Relaxed structures: Cd3MgS2Se2

A uniaxial stress strained Cd3MgS2Se2 along [010]. Positive strain is tensile. Indices refer to the conventional cell of the ordered crystal (Cmmm). On the tetragonal axes of the simpler crystal in which Mg and Cd aren't told apart, [010] is of the type <001>. The atoms and the rest of the lattice relaxed, so that the only stress is the imposed one.

Cd3MgS2Se2 (Cmmm), unstable to distortion according to a learned potential, relaxed in r2SCAN (VASP):
{"group": "Cmmm", "cell": {"a": 7.849, "b": 11.026, "c": 3.911}, "sites": [["Cd", "2d", 0, 0, 0.5], ["Cd", "4e", 0.25, 0.25, 0], ["Mg", "2c", 0, 0.5, 0.5], ["S", "4g", 0.2369, 0.5, 0], ["Se", "4j", 0, 0.2496, 0.5]]}

Cd3MgS2Se2 (Cmmm), unstable to distortion according to a learned potential, relaxed in PBEsol (GPAW):
{"group": "Cmmm", "cell": {"a": 7.759, "b": 10.945, "c": 3.864}, "sites": [["Cd", "2d", 0, 0, 0.5], ["Cd", "4e", 0.25, 0.25, 0], ["Mg", "2c", 0, 0.5, 0.5], ["S", "4g", 0.2392, 0.5, 0], ["Se", "4j", 0, 0.2486, 0.5]]}

Cd3MgS2Se2 (Cmmm), unstable to distortion according to a learned potential, relaxed in LDA (VASP):
{"group": "Cmmm", "cell": {"a": 7.702, "b": 10.864, "c": 3.836}, "sites": [["Cd", "2d", 0, 0, 0.5], ["Cd", "4e", 0.25, 0.25, 0], ["Mg", "2c", 0, 0.5, 0.5], ["S", "4g", 0.2395, 0.5, 0], ["Se", "4j", 0, 0.2495, 0.5]]}

Cd3MgS2Se2 (Cmmm), unstable to distortion according to a learned potential, relaxed in SOGGA11 (VASP):
{"group": "Cmmm", "cell": {"a": 7.833, "b": 11.028, "c": 3.915}, "sites": [["Cd", "2d", 0, 0, 0.5], ["Cd", "4e", 0.25, 0.25, 0], ["Mg", "2c", 0, 0.5, 0.5], ["S", "4g", 0.2404, 0.5, 0], ["Se", "4j", 0, 0.2527, 0.5]]}

Cd3MgS2Se2 (Cmmm), -0.5% uniaxial strain along [010], relaxed in r2SCAN (VASP):
{"group": "Cmmm", "cell": {"a": 7.861, "b": 10.971, "c": 3.916}, "sites": [["Cd", "2d", 0, 0, 0.5], ["Cd", "4e", 0.25, 0.25, 0], ["Mg", "2c", 0, 0.5, 0.5], ["S", "4g", 0.2365, 0.5, 0], ["Se", "4j", 0, 0.2495, 0.5]]}

Cd3MgS2Se2 (Cmmm), -0.5% uniaxial strain along [010], relaxed in PBEsol (GPAW):
{"group": "Cmmm", "cell": {"a": 7.771, "b": 10.89, "c": 3.869}, "sites": [["Cd", "2d", 0, 0, 0.5], ["Cd", "4e", 0.25, 0.25, 0], ["Mg", "2c", 0, 0.5, 0.5], ["S", "4g", 0.2387, 0.5, 0], ["Se", "4j", 0, 0.2484, 0.5]]}

Cd3MgS2Se2 (Cmmm), -0.5% uniaxial strain along [010], relaxed in LDA (VASP):
{"group": "Cmmm", "cell": {"a": 7.713, "b": 10.809, "c": 3.84}, "sites": [["Cd", "2d", 0, 0, 0.5], ["Cd", "4e", 0.25, 0.25, 0], ["Mg", "2c", 0, 0.5, 0.5], ["S", "4g", 0.2392, 0.5, 0], ["Se", "4j", 0, 0.2495, 0.5]]}

Cd3MgS2Se2 (Cmmm), -0.5% uniaxial strain along [010], relaxed in SOGGA11 (VASP):
{"group": "Cmmm", "cell": {"a": 7.842, "b": 10.972, "c": 3.919}, "sites": [["Cd", "2d", 0, 0, 0.5], ["Cd", "4e", 0.25, 0.25, 0], ["Mg", "2c", 0, 0.5, 0.5], ["S", "4g", 0.2403, 0.5, 0], ["Se", "4j", 0, 0.2527, 0.5]]}

Cd3MgS2Se2 (Cmmm), +0.5% uniaxial strain along [010], relaxed in r2SCAN (VASP):
{"group": "Cmmm", "cell": {"a": 7.837, "b": 11.081, "c": 3.906}, "sites": [["Cd", "2d", 0, 0, 0.5], ["Cd", "4e", 0.25, 0.25, 0], ["Mg", "2c", 0, 0.5, 0.5], ["S", "4g", 0.2373, 0.5, 0], ["Se", "4j", 0, 0.2498, 0.5]]}

Cd3MgS2Se2 (Cmmm), +0.5% uniaxial strain along [010], relaxed in PBEsol (GPAW):
{"group": "Cmmm", "cell": {"a": 7.749, "b": 10.999, "c": 3.86}, "sites": [["Cd", "2d", 0, 0, 0.5], ["Cd", "4e", 0.25, 0.25, 0], ["Mg", "2c", 0, 0.5, 0.5], ["S", "4g", 0.2396, 0.5, 0], ["Se", "4j", 0, 0.2487, 0.5]]}

Cd3MgS2Se2 (Cmmm), +0.5% uniaxial strain along [010], relaxed in LDA (VASP):
{"group": "Cmmm", "cell": {"a": 7.692, "b": 10.918, "c": 3.831}, "sites": [["Cd", "2d", 0, 0, 0.5], ["Cd", "4e", 0.25, 0.25, 0], ["Mg", "2c", 0, 0.5, 0.5], ["S", "4g", 0.2398, 0.5, 0], ["Se", "4j", 0, 0.2496, 0.5]]}

Cd3MgS2Se2 (Cmmm), +0.5% uniaxial strain along [010], relaxed in SOGGA11 (VASP):
{"group": "Cmmm", "cell": {"a": 7.824, "b": 11.083, "c": 3.911}, "sites": [["Cd", "2d", 0, 0, 0.5], ["Cd", "4e", 0.25, 0.25, 0], ["Mg", "2c", 0, 0.5, 0.5], ["S", "4g", 0.2406, 0.5, 0], ["Se", "4j", 0, 0.2528, 0.5]]}

Cd3MgS2Se2 (Cmmm), +1% uniaxial strain along [010], relaxed in r2SCAN (VASP):
{"group": "Cmmm", "cell": {"a": 7.825, "b": 11.136, "c": 3.902}, "sites": [["Cd", "2d", 0, 0, 0.5], ["Cd", "4e", 0.25, 0.25, 0], ["Mg", "2c", 0, 0.5, 0.5], ["S", "4g", 0.2377, 0.5, 0], ["Se", "4j", 0, 0.2499, 0.5]]}

Cd3MgS2Se2 (Cmmm), +1% uniaxial strain along [010], relaxed in PBEsol (GPAW):
{"group": "Cmmm", "cell": {"a": 7.738, "b": 11.054, "c": 3.855}, "sites": [["Cd", "2d", 0, 0, 0.5], ["Cd", "4e", 0.25, 0.25, 0], ["Mg", "2c", 0, 0.5, 0.5], ["S", "4g", 0.2401, 0.5, 0], ["Se", "4j", 0, 0.2489, 0.5]]}

Cd3MgS2Se2 (Cmmm), +1% uniaxial strain along [010], relaxed in LDA (VASP):
{"group": "Cmmm", "cell": {"a": 7.682, "b": 10.972, "c": 3.827}, "sites": [["Cd", "2d", 0, 0, 0.5], ["Cd", "4e", 0.25, 0.25, 0], ["Mg", "2c", 0, 0.5, 0.5], ["S", "4g", 0.2401, 0.5, 0], ["Se", "4j", 0, 0.2496, 0.5]]}

Cd3MgS2Se2 (Cmmm), +1% uniaxial strain along [010], relaxed in SOGGA11 (VASP):
{"group": "Cmmm", "cell": {"a": 7.815, "b": 11.138, "c": 3.907}, "sites": [["Cd", "2d", 0, 0, 0.5], ["Cd", "4e", 0.25, 0.25, 0], ["Mg", "2c", 0, 0.5, 0.5], ["S", "4g", 0.2407, 0.5, 0], ["Se", "4j", 0, 0.2528, 0.5]]}

Cd3MgS2Se2 (Cmmm), +1% uniaxial strain along [010], other dimensions held, relaxed in r2SCAN (VASP):
{"group": "Cmmm", "cell": {"a": 7.849, "b": 11.136, "c": 3.911}, "sites": [["Cd", "2d", 0, 0, 0.5], ["Cd", "4e", 0.25, 0.25, 0], ["Mg", "2c", 0, 0.5, 0.5], ["S", "4g", 0.2372, 0.5, 0], ["Se", "4j", 0, 0.2495, 0.5]]}

Cd3MgS2Se2 (Cmmm), +1% uniaxial strain along [010], other dimensions held, relaxed in PBEsol (GPAW):
{"group": "Cmmm", "cell": {"a": 7.759, "b": 11.054, "c": 3.864}, "sites": [["Cd", "2d", 0, 0, 0.5], ["Cd", "4e", 0.25, 0.25, 0], ["Mg", "2c", 0, 0.5, 0.5], ["S", "4g", 0.2396, 0.5, 0], ["Se", "4j", 0, 0.2485, 0.5]]}

Cd3MgS2Se2 (Cmmm), +1% uniaxial strain along [010], other dimensions held, relaxed in LDA (VASP):
{"group": "Cmmm", "cell": {"a": 7.703, "b": 10.972, "c": 3.836}, "sites": [["Cd", "2d", 0, 0, 0.5], ["Cd", "4e", 0.25, 0.25, 0], ["Mg", "2c", 0, 0.5, 0.5], ["S", "4g", 0.2398, 0.5, 0], ["Se", "4j", 0, 0.2493, 0.5]]}

Cd3MgS2Se2 (Cmmm), +1% uniaxial strain along [010], other dimensions held, relaxed in SOGGA11 (VASP):
{"group": "Cmmm", "cell": {"a": 7.833, "b": 11.138, "c": 3.915}, "sites": [["Cd", "2d", 0, 0, 0.5], ["Cd", "4e", 0.25, 0.25, 0], ["Mg", "2c", 0, 0.5, 0.5], ["S", "4g", 0.2407, 0.5, 0], ["Se", "4j", 0, 0.2527, 0.5]]}
